Hf4Ti3C3N4 (I4mm)

This crystal was built from Hf4Zr3C3N4 (I4mm; itself made from HfN by substitution) by replacing Zr by Ti.

How was it computed?
PBE: plane-wave DFT (VASP), gave the structure
PET-OMat-S: machine-learned potential, relaxed for itself

Computing times, on virtual CPUs of a shared server
Method | k-points | One run
PBE (VASP) | 9×9×9 | 3.4 min on 8 CPUs
PET-OMat-S | n/a | under 1 s on 1 CPU
One run is the wall time to compute the 14-atom cell from scratch, at fixed geometry with those k-points, plus any analysis of its bands, orbitals and charges, which differs between methods.

The density of states is a broadened average over interpolated bands, and can be 20% or more from the value at the Fermi level itself. The formation energy's elemental references include diamond-cubic C.

Where are the atoms?
{"space_group": "I4mm (No. 107)", "abc_angstrom": [3.185, 3.185, 31.095], "angles": [90, 90, 90], "sites": [["C", "2a", 0, 0, 0.0706], ["C", "2a", 0, 0, 0.2111], ["C", "2a", 0, 0, 0.7888], ["N", "2a", 0, 0, 0.6418], ["N", "2a", 0, 0, 0.3588], ["N", "2a", 0, 0, 0.9292], ["N", "2a", 0, 0, 0.4995], ["Ti", "2a", 0, 0, 0.0016], ["Ti", "2a", 0, 0, 0.1418], ["Ti", "2a", 0, 0, 0.8566], ["Hf", "2a", 0, 0, 0.5709], ["Hf", "2a", 0, 0, 0.7124], ["Hf", "2a", 0, 0, 0.2876], ["Hf", "2a", 0, 0, 0.4293]]}

What does the calculation predict?
Method | Formation energy (eV/atom) | Volume per atom (Å³) | Bulk modulus (GPa) | Density of states within 0.4 eV of E_F (states/eV per atom)
PBE | −1.395 | 11.27 | n/a | 0.32
PET-OMat-S | −1.427 | 11.27 | 247 | n/a

It has no band gap in PBE, and the states at the Fermi level are mainly Ti d and Hf d.

What is known of its stability?
At 0 K, PET-OMat-S finds no imaginary vibration in a supercell of 56 atoms.